Relaxed structures: ZrCu2Sn

In ZrCu2Sn, every Sn atom was replaced by Al, Ga or Ge. Each began in the structure of ZrCu2Sn, and the atoms and the lattice relaxed within its symmetry.

ZrCu2Sn (P63/mmc), relaxed in r2SCAN+SOC:
{"group": "P6_3/mmc", "cell": {"a": 4.293, "c": 8.438}, "sites": [["Cu", "4f", "1/3", "2/3", 0.6029], ["Sn", "2a", 0, 0, 0], ["Zr", "2c", "1/3", "2/3", 0.25]]}

ZrCu2Al (P63/mmc), relaxed in PBEsol:
{"group": "P6_3/mmc", "cell": {"a": 4.183, "c": 7.93}, "sites": [["Al", "2a", 0, 0, 0], ["Cu", "4f", "1/3", "2/3", 0.5891], ["Zr", "2c", "1/3", "2/3", 0.25]]}

ZrCu2Al (P63/mmc), relaxed in r2SCAN+SOC:
{"group": "P6_3/mmc", "cell": {"a": 4.199, "c": 7.998}, "sites": [["Al", "2a", 0, 0, 0], ["Cu", "4f", "1/3", "2/3", 0.5885], ["Zr", "2c", "1/3", "2/3", 0.25]]}

ZrCu2Ge (P63/mmc), relaxed in PBEsol:
{"group": "P6_3/mmc", "cell": {"a": 4.085, "c": 8.22}, "sites": [["Cu", "4f", "1/3", "2/3", 0.5934], ["Ge", "2a", 0, 0, 0], ["Zr", "2c", "1/3", "2/3", 0.25]]}

ZrCu2Ge (P63/mmc), relaxed in r2SCAN+SOC:
{"group": "P6_3/mmc", "cell": {"a": 4.098, "c": 8.319}, "sites": [["Cu", "4f", "1/3", "2/3", 0.5935], ["Ge", "2a", 0, 0, 0], ["Zr", "2c", "1/3", "2/3", 0.25]]}

ZrCu2Ga (P63/mmc), held on the lattice of ZrCu2Sn, relaxed in r2SCAN:
{"group": "P6_3/mmc", "cell": {"a": 4.293, "c": 8.438}, "sites": [["Cu", "4f", "1/3", "2/3", 0.5913], ["Ga", "2a", 0, 0, 0], ["Zr", "2c", "1/3", "2/3", 0.25]]}

ZrCu2Ga (P63/mmc), held on the lattice of ZrCu2Sn, relaxed in PBEsol:
{"group": "P6_3/mmc", "cell": {"a": 4.278, "c": 8.313}, "sites": [["Cu", "4f", "1/3", "2/3", 0.5914], ["Ga", "2a", 0, 0, 0], ["Zr", "2c", "1/3", "2/3", 0.25]]}

ZrCu2Ga (P63/mmc), held on the lattice of ZrCu2Sn, relaxed in r2SCAN+SOC:
{"group": "P6_3/mmc", "cell": {"a": 4.293, "c": 8.438}, "sites": [["Cu", "4f", "1/3", "2/3", 0.5912], ["Ga", "2a", 0, 0, 0], ["Zr", "2c", "1/3", "2/3", 0.25]]}
